Ba2Ca2Ag4Te3SF4 (I4mm)

This crystal was derived from BaSrAg2Te2F2 (P4mm) by replacing Sr by Ca, then replacing 25% of the Te by S in an ordered pattern.

How was it computed?
Structure relaxed by HSE06 in the program VASP. Relaxed separately: r2SCAN (VASP) and the machine-learned potential SevenNet-l3i5.

Computing times, on virtual CPUs of a shared Intel Xeon server
Method | k-points | One run
HSE06 (VASP) | 2×2×2 | 6 min on 8 CPUs
r2SCAN (VASP) | 4×4×4 | 3.9 min on 8 CPUs
mBEEF (VASP) | 4×4×4 | 7.7 min on 4 CPUs
DD-r2SCANH (VASP) | 2×2×2 | 2.5 min on 12 CPUs
SevenNet-l3i5 | n/a | 1 s on 1 CPU
One run is the wall time to compute the 16-atom cell from scratch, at fixed geometry with those k-points, plus any analysis of its bands, orbitals and charges, which differs between methods. One run of DD-r2SCANH (VASP) leaves out the run for its permittivity. Semilocal runs correct the energies, forces and stresses of HSE06 (VASP) for a coarse k-mesh, and a single run's time leaves them out.

Spin-orbit coupling is left out of the properties listed below, though the crystal holds Te. The formation energy's elemental references include the S8 molecule. The HSE06 k-mesh is coarse, which can put its gap about 0.1 eV off.

Where are the atoms?
The crystal is tetragonal, I4mm (No. 107), with a = 6.091 Å, c = 19.223 Å. Its sites are F 8c (0.248, 0.248, 0.2649); Ca 4b (0, 1/2, 0.3235); Ag 8c (0.242, 0.242, 0.4928); S 2a (0, 0, 0.4054); Te 2a (0, 0, 0.9005), 4b (0, 1/2, 0.0944); Ba 2a (0, 0, 0.1826), 2a (0, 0, 0.6838).

What does the calculation predict?
Band gap (eV): HSE06 gives 1.99, r2SCAN gives 1.57
Formation energy (eV/atom): HSE06 gives −2.065, r2SCAN gives −2.126, SevenNet-l3i5 gives −1.932
Volume per atom (Å³): HSE06 gives 22.28, r2SCAN gives 22.13, SevenNet-l3i5 gives 22.79
Harmonic-mean electron mass (m_e): r2SCAN gives 0.307
Harmonic-mean hole mass (m_e): r2SCAN gives 0.56

In HSE06 the gap is direct in this ordered cell; the valence edge is mainly Te p and Ag d.

What is known of its stability?
At 0 K, SevenNet-l3i5 finds it unstable against strain. Its HSE06 energy of mixing from BaCaAg2Te2F2 and BaCaAg2S2F2 in the P4mm structure is +20 meV/atom.